Relaxed structures: YAl6

One point defect at a time was put into YAl6: Y-on-Al antisite (5-fold site); Y interstitial; O interstitial. The perfect cell has 28 atoms. Its lattice was held, and the atoms relaxed.

YAl6 (P4/nbm), relaxed in r2SCAN:
{"group": "P4/nbm", "origin": 2, "cell": {"a": 5.862, "c": 7.861}, "sites": [["Al", "4g", 0.25, 0.25, 0.1597], ["Al", "8m", 0.075, 0.575, 0.3554], ["Y", "2c", 0.25, 0.75, 0]]}

YAl6 (P4/nbm), relaxed in PBEsol:
{"group": "P4/nbm", "origin": 2, "cell": {"a": 5.838, "c": 7.845}, "sites": [["Al", "4g", 0.25, 0.25, 0.1593], ["Al", "8m", 0.0764, 0.5764, 0.3554], ["Y", "2c", 0.25, 0.75, 0]]}

A neutral Y-on-Al antisite (5-fold site) in YAl6 (P4/nbm), 28-atom cell, relaxed in r2SCAN:
28
Lattice="-5.8616 5.8616 0 -5.8616 -5.8616 0 5.8616 0 7.8611" pbc="T T T"
Y -8.732 0.005 0.165
Al -2.294 2.559 0.981
Al -2.238 -2.901 1.156
Al -5.765 0.274 1.222
Al -4.04 -1.357 2.289
Y -0.658 -0.326 2.327
Al -4.335 -4.065 2.502
Al -3.725 4.152 2.523
Al -6.689 -1.893 2.559
Al -3.531 1.191 2.693
Al -7.869 0.559 3.005
Al -5.816 2.508 2.962
Al -2.284 -2.518 3.835
Al -0.628 2.051 4.549
Al -2.24 -0.077 4.893
Al -4.604 -1.511 5.016
Al 1.515 -1.647 5.063
Al 1.886 1.415 5.122
Al -1.504 4.614 5.053
Al -4.406 1.351 5.242
Al -1.156 -4.416 5.353
Al -2.529 -2.516 6.432
Al -0.082 -0.009 6.439
Al -2.529 2.666 6.446
Al -5.801 -0.082 7.108
Y 2.887 -0.103 7.532
Y 0.47 2.881 7.595
Y 0.436 -2.909 7.714

A neutral Y-on-Al antisite (5-fold site) in YAl6 (P4/nbm), 28-atom cell, relaxed in PBEsol:
28
Lattice="-5.8377 5.8377 0 -5.8377 -5.8377 0 5.8377 0 7.8447" pbc="T T T"
Y -8.676 0.018 0.172
Al -2.279 2.523 0.961
Al -2.204 -2.883 1.144
Al -5.719 0.304 1.22
Al -4.013 -1.354 2.273
Y -0.663 -0.343 2.337
Al -4.325 -4.083 2.463
Al -6.659 -1.882 2.532
Al -3.701 4.17 2.498
Al -3.454 1.192 2.744
Al -5.76 2.504 2.937
Al -7.809 0.573 2.993
Al -2.261 -2.522 3.827
Al -0.655 2.038 4.505
Al -2.225 -0.1 4.907
Al 1.453 -1.65 5.035
Al -4.62 -1.501 4.984
Al -1.531 4.607 5.037
Al 1.865 1.393 5.104
Al -4.397 1.329 5.258
Al -1.158 -4.4 5.383
Al -2.528 -2.476 6.421
Al -0.091 -0.011 6.448
Al -2.526 2.66 6.434
Al -5.777 -0.078 7.164
Y 2.866 -0.112 7.514
Y 0.462 2.87 7.546
Y 0.436 -2.89 7.692

A neutral Y interstitial in YAl6 (P4/nbm), 28-atom cell, relaxed in r2SCAN:
29
Lattice="-5.8616 5.8616 0 -5.8616 -5.8616 0 5.8616 0 7.8611" pbc="T T T"
Y -2.569 -0.316 0.049
Y -8.383 -0.269 0.167
Al 0.312 0.016 1.249
Al -2.237 2.564 1.249
Al -3.26 -3.135 1.456
Al -5.388 -1.007 1.456
Al -1.159 -1.927 2.444
Al -4.179 1.093 2.444
Al -6.917 1.197 2.38
Al -4.132 3.982 2.49
Al -5.793 -3.54 2.591
Al -3.616 -5.173 3.035
Al -7.426 -1.363 3.035
Al -1.757 0.495 3.085
Y -4.017 -1.764 4.087
Al -5.546 2.568 4.22
Al -1.443 -5.052 5.131
Al 2.162 -1.447 5.125
Al -1.211 -1.301 5.128
Al -3.553 1.042 5.128
Al -0.839 1.413 5.292
Al 1.786 1.256 5.456
Al -0.996 4.039 5.456
Al -2.582 -2.978 6.577
Al -5.23 -0.329 6.577
Al 0.371 -0.268 6.9
Al -2.521 2.624 6.9
Y 0.354 -3.255 7.202
Y 0.442 2.694 7.852

A neutral Y interstitial in YAl6 (P4/nbm), 28-atom cell, relaxed in PBEsol:
29
Lattice="-5.8377 5.8377 0 -5.8377 -5.8377 0 5.8377 0 7.8447" pbc="T T T"
Y -2.55 -0.306 0.038
Y -8.347 -0.266 0.164
Al 0.301 0.057 1.235
Al -2.187 2.544 1.235
Al -3.311 -3.11 1.473
Al -5.353 -1.067 1.473
Al -6.888 1.193 2.329
Al -1.162 -1.923 2.398
Al -4.167 1.081 2.398
Al -4.133 3.948 2.457
Al -5.77 -3.527 2.703
Al -3.596 -5.177 3.026
Al -7.421 -1.352 3.026
Al -1.757 0.486 3.085
Y -3.955 -1.712 4.079
Al -5.546 2.535 4.196
Al -1.448 -5.042 5.116
Al 2.137 -1.457 5.117
Al -1.16 -1.303 5.115
Al -3.547 1.084 5.115
Al -0.87 1.374 5.333
Al 1.755 1.28 5.425
Al -0.964 3.998 5.425
Al -2.575 -2.94 6.556
Al -5.184 -0.332 6.556
Al 0.387 -0.257 6.932
Al -2.5 2.63 6.932
Y 0.353 -3.241 7.17
Y 0.452 2.695 7.815

A neutral O interstitial in YAl6 (P4/nbm), 28-atom cell, relaxed in r2SCAN:
29
Lattice="-5.8616 5.8616 0 -5.8616 -5.8616 0 5.8616 0 7.8611" pbc="T T T"
Y -8.891 0.024 0.007
Y -5.888 2.881 0.032
Al -2.928 -2.922 1.21
Al -0.083 -0.078 1.211
Al -5.924 -0.116 1.268
Al -2.891 2.92 1.27
Al -4.814 -4.051 2.703
Al -4.668 1.662 2.697
Al -0.852 -2.153 2.819
Al -6.816 -2.051 2.818
Al -3.908 -1.132 2.843
Al -1.874 0.902 2.842
Al -7.796 1.007 2.75
Al -4.011 4.794 2.753
O -2.054 -0.953 3.582
Al 1.861 0.995 5.01
Al -1.98 4.836 4.981
Al -1.106 -3.999 5.058
Al -4.946 -1.931 5.075
Al 0.992 -1.902 5.057
Al -1.076 1.94 5.075
Al -4.101 1.095 5.152
Al -1.88 -1.126 5.357
Al -3.052 -2.99 6.63
Al -5.966 -0.044 6.589
Al -0.016 0.045 6.628
Al -2.963 2.96 6.588
Y -0.042 -2.965 7.805
Y 2.846 0.01 7.827

A neutral O interstitial in YAl6 (P4/nbm), 28-atom cell, relaxed in PBEsol:
29
Lattice="-5.8377 5.8377 0 -5.8377 -5.8377 0 5.8377 0 7.8447" pbc="T T T"
Y -8.86 0.029 0.015
Y -5.865 2.871 0.027
Al -2.909 -2.906 1.206
Al -0.088 -0.084 1.206
Al -5.906 -0.118 1.261
Al -2.876 2.913 1.261
Al -4.8 -4.031 2.689
Al -7.773 0.992 2.748
Al -4.656 1.663 2.69
Al -3.985 4.78 2.749
Al -0.837 -2.156 2.805
Al -6.784 -2.047 2.814
Al -3.899 -1.121 2.83
Al -1.873 0.905 2.829
O -2.04 -0.954 3.574
Al -1.088 -3.971 5.047
Al 0.977 -1.906 5.047
Al 1.861 0.983 4.995
Al -1.977 4.821 4.974
Al -4.923 -1.925 5.07
Al -4.056 1.062 5.135
Al -1.069 1.929 5.07
Al -1.906 -1.087 5.362
Al -3.04 -2.987 6.619
Al -5.941 -0.04 6.579
Al -0.007 0.047 6.619
Al -2.954 2.948 6.579
Y -0.043 -2.951 7.787
Y 2.836 0.009 7.814
